Crystal record: SrTiPb2O6 (P4mm)

SrTiPb2O6 was built from BaTiPb2O6 (P4mm; itself made from BaTiO3 by substitution) by replacing Ba by Sr.

Method
r2SCAN: meta-GGA DFT (VASP), gave the structure
G0W0@PBE: many-body GW (VASP), at the r2SCAN geometry

Computing times, on virtual CPUs of a shared Intel Xeon server
Method | k-points | One run
r2SCAN (VASP) | 6×6×3 | not given
r2SCAN (GPAW) | 6×6×3 | 11 min on 8 CPUs
TASK (GPAW) | 6×6×3 | 10 min on 8 CPUs
HSEsol (VASP) | 4×4×2 | not given
G0W0@PBE (VASP) | 3×3×1 | not given
One run is the wall time to compute the 10-atom cell from scratch, at fixed geometry with those k-points, plus any analysis of its bands, orbitals and charges, which differs between methods.

The G0W0@PBE k-mesh misses a band edge, which was reached by a step of 0.34 eV along the r2SCAN bands. Spin-orbit coupling is left out of the properties listed below, though the crystal holds Pb.

Properties
Band gap (eV): r2SCAN gives 1.02, G0W0@PBE gives 1.29
Formation energy (eV/atom): r2SCAN gives −2.237
Volume per atom (Å³): r2SCAN gives 14.16
Harmonic-mean electron mass (m_e): r2SCAN gives 0.291

In r2SCAN the gap is indirect; the valence edge is mainly O p and Pb s; the conduction edge is mainly Pb s and O p. LDA in the program Quantum ESPRESSO disagrees on the band gap, giving 0.59 eV. Local-orbital PBEsol in the program PySCF disagrees on the band gap, giving 0.62 eV.

Stability
At 0 K, the machine-learned potential MACE-MPA-0 finds it unstable, with imaginary vibration at the zone centre (down to 48i cm⁻¹).

Structure
The crystal is tetragonal (P4mm). Its primitive cell in JSON:
{"lattice_angstrom": [[3.9723, 0.0, 0.0], [0.0, 3.9723, 0.0], [0.0, 0.0, 8.9715]], "species": ["O", "O", "O", "O", "O", "O", "Ti", "Sr", "Pb", "Pb"], "fractional": [[0.0, 0.0, 0.2139], [0.5, 0.0, 0.9918], [0.0, 0.5, 0.9918], [0.0, 0.0, 0.765], [0.5, 0.0, 0.4505], [0.0, 0.5, 0.4505], [0.0, 0.0, 0.019], [0.5, 0.5, 0.2696], [0.0, 0.0, 0.5312], [0.5, 0.5, 0.8167]]}